Computed properties of MoFeP2 (P-3m1)

This crystal was derived from CrMnP2 (P-3m1; itself made from CrAs by substitution) by replacing Cr by Mo, then replacing Mn by Fe.

Method
PBE: plane-wave DFT (VASP), gave the structure
MACE-MPA-0: machine-learned potential, relaxed for itself

Computing times, on virtual CPUs of a shared server
Method | k-points | One run
PBE (VASP) | 13×13×6 | not given
r2SCAN (GPAW) | 13×13×6 | 2.7 min on 2 CPUs
MACE-MPA-0 | n/a | under 1 s on 1 CPU
One run is the wall time to compute the 4-atom cell from scratch, at fixed geometry with those k-points, plus any analysis of its bands, orbitals and charges, which differs between methods.

A machine-learned potential finds that this structure, once disturbed, distorts and gains at least 27 meV per atom. The density of states is a broadened average over interpolated bands, and can be 20% or more from the value at the Fermi level itself. The properties listed below are for a state with no moment on Fe. The formation energy's elemental references include orthorhombic P. The Fermi velocity is from interpolated bands, which at times puts it 10 to 20% too low.

Structure
{"space_group": "P-3m1 (No. 164)", "abc_angstrom": [3.271, 3.271, 5.705], "angles": [90, 90, 120], "sites": [["P", "2d", 0.3333, 0.6667, 0.2163], ["Mo", "1b", 0, 0, 0.5], ["Fe", "1a", 0, 0, 0]]}

Properties
Property | PBE | MACE-MPA-0
Formation energy (eV/atom) | −0.542 | −0.530
Volume per atom (Å³) | 13.22 | 12.83
Bulk modulus (GPa) | n/a | 219
Density of states at E_F (states/eV per atom) | 0.64 | n/a
Mean Fermi velocity (10⁵ m/s) | 3.0 | n/a

It has no band gap in PBE, and the states at the Fermi level are mainly Fe d and Mo d.

Stability
At 0 K, MACE-MPA-0 finds it unstable, with imaginary vibration in a supercell of 16 atoms (down to 182i cm⁻¹).